Relaxed structures: TiReSi

Films of TiReSi with (10-10) faces were cut to different thicknesses. Each has the bulk's composition, and bare surfaces. Indices refer to the conventional cell of the ordered crystal (P-62m). The in-plane lattice was held at the bulk's, and all atoms relaxed.

TiReSi (P-62m), relaxed in PBEsol:
{"group": "P-62m", "cell": {"a": 6.758, "c": 3.206}, "sites": [["Re", "3g", 0, 0.2627, 0.5], ["Si", "1a", 0, 0, 0], ["Si", "2d", "1/3", "2/3", 0.5], ["Ti", "3f", 0, 0.5978, 0]]}

The (10-10) surface of TiReSi (P-62m), 7.8 Å film, relaxed in PBEsol:
12
Lattice="6.758 0 0 0 3.2058 0 0 0 18.852" pbc="T T F"
Si 3.311 1.603 6.364
Re 1.501 0 6.644
Ti 6.161 1.603 6.775
Re 4.319 0 7.925
Si 0.038 0 8.612
Ti 2.037 1.603 8.782
Ti 5.416 1.603 10.07
Si 3.417 0 10.24
Re 0.94 0 10.927
Ti 2.782 1.603 12.078
Re 4.88 0 12.208
Si 6.69 1.603 12.488

The (10-10) surface of TiReSi (P-62m), 13.7 Å film, relaxed in PBEsol:
21
Lattice="6.758 0 0 0 3.2058 0 0 0 24.7041" pbc="T T F"
Si 3.307 1.603 6.385
Re 1.495 0 6.618
Ti 6.147 1.603 6.727
Re 4.306 0 7.951
Si 0.026 0 8.552
Ti 2.056 1.603 8.795
Ti 5.381 1.603 10.016
Si 3.385 0 10.368
Re 0.906 0 10.829
Re 4.994 0 12.352
Si 0.011 1.603 12.352
Ti 2.74 1.603 12.352
Re 0.906 0 13.875
Si 3.385 0 14.336
Ti 5.381 1.603 14.688
Ti 2.056 1.603 15.909
Si 0.026 0 16.152
Re 4.306 0 16.753
Ti 6.147 1.603 17.977
Re 1.495 0 18.086
Si 3.307 1.603 18.319

The (10-10) surface of TiReSi (P-62m), 19.5 Å film, relaxed in PBEsol:
30
Lattice="6.758 0 0 0 3.2058 0 0 0 30.5561" pbc="T T F"
Si 3.303 1.603 6.386
Re 1.49 0 6.618
Ti 6.144 1.603 6.727
Re 4.302 0 7.95
Si 0.022 0 8.554
Ti 2.051 1.603 8.795
Ti 5.381 1.603 10.019
Si 3.381 0 10.36
Re 0.9 0 10.835
Re 4.991 0 12.339
Ti 2.731 1.603 12.335
Si 0.008 1.603 12.364
Re 0.899 0 13.898
Si 3.389 0 14.293
Ti 5.406 1.603 14.711
Ti 2.027 1.603 15.845
Si 0.01 0 16.263
Re 4.278 0 16.658
Re 1.612 0 18.217
Si 3.387 1.603 18.192
Ti 6.11 1.603 18.221
Re 4.279 0 19.721
Si 0.002 0 20.196
Ti 2.002 1.603 20.537
Ti 5.43 1.603 21.761
Si 3.401 0 22.002
Re 0.923 0 22.606
Ti 2.765 1.603 23.829
Re 4.869 0 23.938
Si 6.682 1.603 24.17
